Crystal record: MgLaCuAu (R3m)

This crystal was modelled from MgLaPtAu (R3m) by replacing Pt by Cu.

How was it computed?
r2SCAN: meta-GGA DFT, gave the structure
PBEsol: plane-wave DFT, relaxed for itself

Computing times, on virtual CPUs of a shared AMD EPYC server
Method | k-points | One run
r2SCAN | 10×10×10 | 66 s on 1 CPU
PBEsol | 10×10×10 | 36 s on 1 CPU
r2SCAN+SOC | 10×10×10 | 83 s on 2 CPUs
HSE06 | 8×8×8 | 82 s on 4 CPUs
One run is the wall time to compute the 4-atom cell from scratch, at fixed geometry with those k-points, plus any analysis of its bands, orbitals and charges, which differs between methods.

The plasma energy is the unscreened one, from the bands' slopes on the Fermi surface, which was sampled on a fine grid of its own, and not on the k-mesh. It is not the plasmon's energy, which is shifted by transitions between bands. Among metals that have been measured, Drude fits to optical data mostly come within 10% of such values for simple and noble metals. They are up to about 40% lower for transition metals and their compounds, and lower still for strongly correlated ones. The mean over directions is a root mean square, and can be far from the value in any one direction: here the values in the basal plane and along c differ by a factor of up to 1.6. Spin-orbit coupling can matter with Au: in tests on metals with 5d elements, it lowered the plasma energy by 5% typically and 17% at most. The resistivity is only the part that phonons cause in a perfect, ordered crystal, by the Boltzmann equation with harmonic phonons and no thermal expansion. In tests, half of 74 compounds measured 1.1 to 2 times r2SCAN's value, or 1.2 to 2.1 times PBEsol's, in part from their defects. A quarter measured more, carbides often several times as much, and a few about a third less than was computed. Spin-orbit coupling is left out, and can matter with Au: in tests with Ta, W, Re, Ir and Pt, leaving it out put the resistivity 4 to 36% low. The mean over directions is the inverse of the mean conductivity, and is near a polycrystal's value.

Where are the atoms?
Trigonal, R3m (No. 160, hexagonal axes), with a = 4.637 Å, c = 14.378 Å
Mg 3a (0, 0, 0.4948)
La 3a (0, 0, 0.9965)
Cu 3a (0, 0, 0.7907)
Au 3a (0, 0, 0.2078)

What does the calculation predict?
Formation energy (eV/atom): r2SCAN gives −0.477, PBEsol gives −0.434
Volume per atom (Å³): r2SCAN gives 22.31, PBEsol gives 21.55
Resistivity from phonons at 300 K (mean over directions), in μΩ cm: r2SCAN gives 25.5, PBEsol gives 23.7
Drude plasma energy (mean over directions), in eV: r2SCAN gives 4.92, PBEsol gives 4.91

It has no band gap in r2SCAN. It has none in HSE06 either.

What is known of its stability?
At 0 K, r2SCAN finds no imaginary vibration in a supercell of 256 atoms.